Relaxed structures: CdSnP2

In CdSnP2, one Sn atom in 10 was replaced by Ca or Re. All runs used one cell of 40 atoms, in which the atoms and the lattice relaxed.

CdSnP2 (I-42d), relaxed in B3LYP:
{"group": "I-42d", "cell": {"a": 6.022, "c": 11.781}, "sites": [["Cd", "4a", 0, 0, 0], ["P", "8d", 0.2406, 0.25, 0.625], ["Sn", "4b", 0, 0, 0.5]]}

Ca substituting for Sn in CdSnP2 (I-42d), 1 in 10, spin-polarized, relaxed in r2SCAN:
{"group": "I-4", "cell": {"a": 13.271, "c": 11.743}, "sites": [["Ca", "2a", 0, 0, 0], ["Cd", "2b", 0, 0, 0.5], ["Cd", "2c", 0, 0.5, 0.25], ["Cd", "8g", 0.0956, 0.7027, 0.9942], ["Cd", "8g", 0.1011, 0.2003, 0.7436], ["P", "8g", 0.0454, 0.3534, 0.6221], ["P", "8g", 0.0468, 0.8449, 0.3776], ["P", "8g", 0.0523, 0.3473, 0.1269], ["P", "8g", 0.0552, 0.8435, 0.8576], ["P", "8g", 0.2462, 0.7528, 0.1201], ["Sn", "2d", 0, 0.5, 0.75], ["Sn", "8g", 0.1031, 0.6984, 0.4996], ["Sn", "8g", 0.1052, 0.2024, 0.2563]]}

Ca substituting for Sn in CdSnP2 (I-42d), 1 in 10, spin-polarized, relaxed in PBEsol:
{"group": "I-4", "cell": {"a": 13.154, "c": 11.714}, "sites": [["Ca", "2a", 0, 0, 0], ["Cd", "2b", 0, 0, 0.5], ["Cd", "2c", 0, 0.5, 0.25], ["Cd", "8g", 0.0951, 0.7032, 0.9945], ["Cd", "8g", 0.101, 0.2009, 0.7432], ["P", "8g", 0.0475, 0.353, 0.6216], ["P", "8g", 0.0476, 0.8464, 0.3775], ["P", "8g", 0.0509, 0.3479, 0.1271], ["P", "8g", 0.0539, 0.8432, 0.8579], ["P", "8g", 0.2446, 0.7538, 0.1201], ["Sn", "2d", 0, 0.5, 0.75], ["Sn", "8g", 0.1029, 0.6984, 0.4997], ["Sn", "8g", 0.1054, 0.2023, 0.2564]]}

Ca substituting for Sn in CdSnP2 (I-42d), 1 in 10, spin-polarized, relaxed in r2SCAN+rVV10:
{"group": "I-4", "cell": {"a": 13.213, "c": 11.701}, "sites": [["Ca", "2a", 0, 0, 0], ["Cd", "2b", 0, 0, 0.5], ["Cd", "2c", 0, 0.5, 0.25], ["Cd", "8g", 0.0952, 0.7031, 0.9942], ["Cd", "8g", 0.1014, 0.2004, 0.7429], ["P", "8g", 0.0459, 0.3535, 0.6218], ["P", "8g", 0.0469, 0.8449, 0.3779], ["P", "8g", 0.052, 0.3474, 0.127], ["P", "8g", 0.0547, 0.8436, 0.857], ["P", "8g", 0.2457, 0.7531, 0.12], ["Sn", "2d", 0, 0.5, 0.75], ["Sn", "8g", 0.1031, 0.6982, 0.4998], ["Sn", "8g", 0.1053, 0.2026, 0.2566]]}

Re substituting for Sn in CdSnP2 (I-42d), 1 in 10, spin-polarized, relaxed in r2SCAN:
{"group": "I-4", "cell": {"a": 13.21, "c": 11.551}, "sites": [["Cd", "2b", 0, 0, 0.5], ["Cd", "2c", 0, 0.5, 0.25], ["Cd", "8g", 0.0987, 0.7007, 0.9988], ["Cd", "8g", 0.0988, 0.198, 0.7556], ["P", "8g", 0.048, 0.8659, 0.8875], ["P", "8g", 0.0483, 0.3495, 0.6276], ["P", "8g", 0.0485, 0.8478, 0.3732], ["P", "8g", 0.053, 0.349, 0.1244], ["P", "8g", 0.2464, 0.7523, 0.6237], ["Re", "2a", 0, 0, 0], ["Sn", "2d", 0, 0.5, 0.75], ["Sn", "8g", 0.0987, 0.7008, 0.4992], ["Sn", "8g", 0.1005, 0.1982, 0.2474]]}

Re substituting for Sn in CdSnP2 (I-42d), 1 in 10, spin-polarized, relaxed in PBEsol:
{"group": "I-4", "cell": {"a": 13.105, "c": 11.515}, "sites": [["Cd", "2b", 0, 0, 0.5], ["Cd", "2c", 0, 0.5, 0.25], ["Cd", "8g", 0.0984, 0.7005, 0.9981], ["Cd", "8g", 0.0988, 0.1981, 0.7559], ["P", "8g", 0.0468, 0.8651, 0.8884], ["P", "8g", 0.0492, 0.8494, 0.3728], ["P", "8g", 0.0497, 0.3486, 0.6278], ["P", "8g", 0.0515, 0.3496, 0.1245], ["P", "8g", 0.2481, 0.7515, 0.623], ["Re", "2a", 0, 0, 0], ["Sn", "2d", 0, 0.5, 0.75], ["Sn", "8g", 0.0987, 0.7009, 0.4988], ["Sn", "8g", 0.101, 0.1979, 0.2474]]}

Re substituting for Sn in CdSnP2 (I-42d), 1 in 10, spin-polarized, relaxed in r2SCAN+rVV10:
{"group": "I-4", "cell": {"a": 13.156, "c": 11.505}, "sites": [["Cd", "2b", 0, 0, 0.5], ["Cd", "2c", 0, 0.5, 0.25], ["Cd", "8g", 0.0986, 0.198, 0.7559], ["Cd", "8g", 0.0986, 0.7007, 0.9984], ["P", "8g", 0.0481, 0.8656, 0.8874], ["P", "8g", 0.0485, 0.3493, 0.6277], ["P", "8g", 0.0487, 0.8481, 0.373], ["P", "8g", 0.0527, 0.3491, 0.1243], ["P", "8g", 0.2467, 0.7521, 0.6235], ["Re", "2a", 0, 0, 0], ["Sn", "2d", 0, 0.5, 0.75], ["Sn", "8g", 0.0987, 0.7009, 0.4991], ["Sn", "8g", 0.1007, 0.1983, 0.2475]]}

Re substituting for Sn in CdSnP2 (I-42d), 1 in 10, spin-polarized, relaxed in B3LYP:
{"group": "I-4", "cell": {"a": 13.41, "c": 11.73}, "sites": [["Cd", "2b", 0, 0, 0.5], ["Cd", "2c", 0, 0.5, 0.25], ["Cd", "8g", 0.0989, 0.7005, 0], ["Cd", "8g", 0.0996, 0.1982, 0.7547], ["P", "8g", 0.0476, 0.3502, 0.6273], ["P", "8g", 0.0481, 0.8668, 0.8873], ["P", "8g", 0.0483, 0.8469, 0.3738], ["P", "8g", 0.0539, 0.3488, 0.1245], ["P", "8g", 0.2454, 0.7529, 0.6245], ["Re", "2a", 0, 0, 0], ["Sn", "2d", 0, 0.5, 0.75], ["Sn", "8g", 0.0989, 0.7007, 0.4997], ["Sn", "8g", 0.0998, 0.198, 0.2472]]}

Re substituting for Sn in CdSnP2 (I-42d), 1 in 10, spin-polarized, relaxed in HSE06:
{"group": "I-4", "cell": {"a": 13.212, "c": 11.534}, "sites": [["Cd", "2b", 0, 0, 0.5], ["Cd", "2c", 0, 0.5, 0.25], ["Cd", "8g", 0.0988, 0.7008, 0.9993], ["Cd", "8g", 0.0989, 0.1981, 0.7555], ["P", "8g", 0.0478, 0.35, 0.6275], ["P", "8g", 0.0483, 0.8471, 0.3734], ["P", "8g", 0.0488, 0.8662, 0.8868], ["P", "8g", 0.0537, 0.3489, 0.1243], ["P", "8g", 0.2456, 0.7527, 0.6242], ["Re", "2a", 0, 0, 0], ["Sn", "2d", 0, 0.5, 0.75], ["Sn", "8g", 0.0987, 0.7008, 0.4996], ["Sn", "8g", 0.1001, 0.1984, 0.2475]]}
